Relaxed structures: TeO3

In TeO3, a fraction x of the Te atoms was replaced by Se. Every composition used one cell of 16 atoms with 4 of these sites, and the atoms and the lattice relaxed.

TeO3 (Pnma), relaxed in PBE (VASP):
{"group": "Pnma", "cell": {"a": 5.276, "b": 7.375, "c": 5.111}, "sites": [["O", "4c", 0.0237, 0.25, 0.1243], ["O", "8d", 0.1901, 0.0615, 0.6847], ["Te", "4a", 0, 0, 0]]}

SeO3 (Pnma), relaxed in PBE (VASP):
{"group": "Pnma", "cell": {"a": 4.955, "b": 6.975, "c": 4.84}, "sites": [["O", "4c", 0.0206, 0.25, 0.1322], ["O", "8d", 0.1882, 0.0655, 0.6813], ["Se", "4a", 0, 0, 0]]}
